Relaxed structures: Sc5RhAu4

One point defect at a time was put into Sc5RhAu4: Sc-on-Au antisite (8-fold site); Au vacancy (14-fold site). The perfect cell has 40 atoms. Its lattice was held, and the atoms relaxed.

Sc5RhAu4 (P4/mmm), relaxed in r2SCAN:
{"group": "P4/mmm", "cell": {"a": 3.331, "c": 16.96}, "sites": [["Au", "2h", 0.5, 0.5, 0.1009], ["Au", "2h", 0.5, 0.5, 0.3067], ["Rh", "1d", 0.5, 0.5, 0.5], ["Sc", "1a", 0, 0, 0], ["Sc", "2g", 0, 0, 0.2046], ["Sc", "2g", 0, 0, 0.4089]]}

A neutral Sc-on-Au antisite (8-fold site) in Sc5RhAu4 (P4/mmm), 40-atom cell, relaxed in r2SCAN:
{"group": "I4mm", "cell": {"a": 6.663, "c": 33.92}, "sites": [["Au", "2a", 0, 0, 0.0937], ["Au", "2a", 0, 0, 0.2093], ["Au", "2a", 0, 0, 0.3922], ["Au", "2a", 0, 0, 0.5999], ["Au", "2a", 0, 0, 0.693], ["Au", "2a", 0, 0, 0.799], ["Au", "2a", 0, 0, 0.9092], ["Au", "4b", 0, 0.5, 0.0962], ["Au", "4b", 0, 0.5, 0.1966], ["Au", "4b", 0, 0.5, 0.3007], ["Au", "4b", 0, 0.5, 0.406], ["Rh", "2a", 0, 0, 0.0003], ["Rh", "2a", 0, 0, 0.5013], ["Rh", "4b", 0, 0.5, 0.0008], ["Sc", "2a", 0, 0, 0.3015], ["Sc", "8c", 0.2397, 0.2397, 0.8542], ["Sc", "8c", 0.2419, 0.2419, 0.7479], ["Sc", "8c", 0.2433, 0.2433, 0.1469], ["Sc", "8c", 0.2456, 0.2456, 0.4552], ["Sc", "8c", 0.249, 0.249, 0.5458]]}

A neutral Sc-on-Au antisite (8-fold site) in Sc5RhAu4 (P4/mmm), 40-atom cell, relaxed in PBEsol:
{"group": "I4mm", "cell": {"a": 6.617, "c": 33.555}, "sites": [["Au", "2a", 0, 0, 0.0936], ["Au", "2a", 0, 0, 0.2084], ["Au", "2a", 0, 0, 0.394], ["Au", "2a", 0, 0, 0.5997], ["Au", "2a", 0, 0, 0.6931], ["Au", "2a", 0, 0, 0.8], ["Au", "2a", 0, 0, 0.9087], ["Au", "4b", 0, 0.5, 0.0963], ["Au", "4b", 0, 0.5, 0.1967], ["Au", "4b", 0, 0.5, 0.3007], ["Au", "4b", 0, 0.5, 0.4057], ["Rh", "2a", 0, 0, 0.0002], ["Rh", "2a", 0, 0, 0.501], ["Rh", "4b", 0, 0.5, 0.0006], ["Sc", "2a", 0, 0, 0.3014], ["Sc", "8c", 0.2409, 0.2409, 0.854], ["Sc", "8c", 0.2423, 0.2423, 0.7482], ["Sc", "8c", 0.2433, 0.2433, 0.1469], ["Sc", "8c", 0.2459, 0.2459, 0.4552], ["Sc", "8c", 0.2487, 0.2487, 0.5457]]}

A neutral Au vacancy (14-fold site) in Sc5RhAu4 (P4/mmm), 40-atom cell, relaxed in r2SCAN (doubtful: the result may have an error that comes from the set-up or the analysis):
{"group": "I4mm", "cell": {"a": 6.663, "c": 33.92}, "sites": [["Au", "2a", 0, 0, 0.094], ["Au", "2a", 0, 0, 0.2052], ["Au", "2a", 0, 0, 0.3028], ["Au", "2a", 0, 0, 0.5989], ["Au", "2a", 0, 0, 0.6952], ["Au", "2a", 0, 0, 0.8074], ["Au", "2a", 0, 0, 0.9034], ["Au", "4b", 0, 0.5, 0.0962], ["Au", "4b", 0, 0.5, 0.1992], ["Au", "4b", 0, 0.5, 0.2993], ["Au", "4b", 0, 0.5, 0.4028], ["Rh", "2a", 0, 0, 0.5005], ["Rh", "2a", 0, 0, 0.9976], ["Rh", "4b", 0, 0.5, 0.4992], ["Sc", "8c", 0.245, 0.245, 0.3539], ["Sc", "8c", 0.2451, 0.2451, 0.4529], ["Sc", "8c", 0.2461, 0.2461, 0.7506], ["Sc", "8c", 0.2462, 0.2462, 0.1476], ["Sc", "8c", 0.2497, 0.2497, 0.5446]]}

A neutral Au vacancy (14-fold site) in Sc5RhAu4 (P4/mmm), 40-atom cell, relaxed in PBEsol (doubtful: the result may have an error that comes from the set-up or the analysis):
{"group": "I4mm", "cell": {"a": 6.617, "c": 33.555}, "sites": [["Au", "2a", 0, 0, 0.0936], ["Au", "2a", 0, 0, 0.2051], ["Au", "2a", 0, 0, 0.3011], ["Au", "2a", 0, 0, 0.5988], ["Au", "2a", 0, 0, 0.6947], ["Au", "2a", 0, 0, 0.8076], ["Au", "2a", 0, 0, 0.9031], ["Au", "4b", 0, 0.5, 0.0961], ["Au", "4b", 0, 0.5, 0.1994], ["Au", "4b", 0, 0.5, 0.3004], ["Au", "4b", 0, 0.5, 0.403], ["Rh", "2a", 0, 0, 0.5011], ["Rh", "2a", 0, 0, 0.9973], ["Rh", "4b", 0, 0.5, 0.4989], ["Sc", "8c", 0.2443, 0.2443, 0.3538], ["Sc", "8c", 0.245, 0.245, 0.453], ["Sc", "8c", 0.2453, 0.2453, 0.7506], ["Sc", "8c", 0.2457, 0.2457, 0.1476], ["Sc", "8c", 0.2495, 0.2495, 0.5446]]}
